W2SeTe3 (Pm)

The starting structure is that of WTe2 (Pmn2_1), with 1/4 of the Te replaced by Se in one ordered arrangement.

Method
We optimised the atoms and lattice with plane-wave PBE+D3(BJ) in GPAW, keeping the symmetry. We then ran r2SCAN (GPAW) on the result.

Computing times, on virtual CPUs of a shared server
Method | k-points | One run
PBE+D3(BJ) (GPAW) | 6×10×3 | 2 min on 8 CPUs
r2SCAN (GPAW) | 6×10×3 | 6.9 min on 8 CPUs
One run is the wall time to compute the 12-atom cell from scratch, at fixed geometry with those k-points, plus any analysis of its bands, orbitals and charges, which differs between methods.

The density of states is a broadened average over interpolated bands, and can be 20% or more from the value at the Fermi level itself.

Structure
data_W2SeTe3
_symmetry_space_group_name_H-M 'Pm'
_symmetry_Int_Tables_number 6
_cell_length_a 6.175
_cell_length_b 3.419
_cell_length_c 13.522
_cell_angle_alpha 90
_cell_angle_beta 90.58
_cell_angle_gamma 90
loop_
_atom_site_label
_atom_site_fract_x
_atom_site_fract_y
_atom_site_fract_z
Se1 0.2807 0 0.8618
Se2 0.3746 0.5 0.6088
Te1 0.7718 0.5 0.8918
Te2 0.2212 0 0.4009
Te3 0.7119 0.5 0.3609
Te4 0.8818 0 0.668
Te5 0.1299 0.5 0.157
Te6 0.6332 0 0.1103
W1 0.9813 0.5 0.5209
W2 0.0241 0 0.0091
W3 0.3794 0.5 0.9928
W4 0.61 0 0.5083

Properties
Method | Formation energy (eV/atom) | Volume per atom (Å³) | Density of states within 0.4 eV of E_F (states/eV per atom)
PBE+D3(BJ) | −0.169 | 23.79 | 0.29
r2SCAN | n/a | n/a | 0.24

It has no band gap in PBE+D3(BJ), and the states at the Fermi level are mainly W d and Te p. Local-orbital optB88-vdW in the program CP2K disagrees on the volume per atom, giving 26.44 Å³.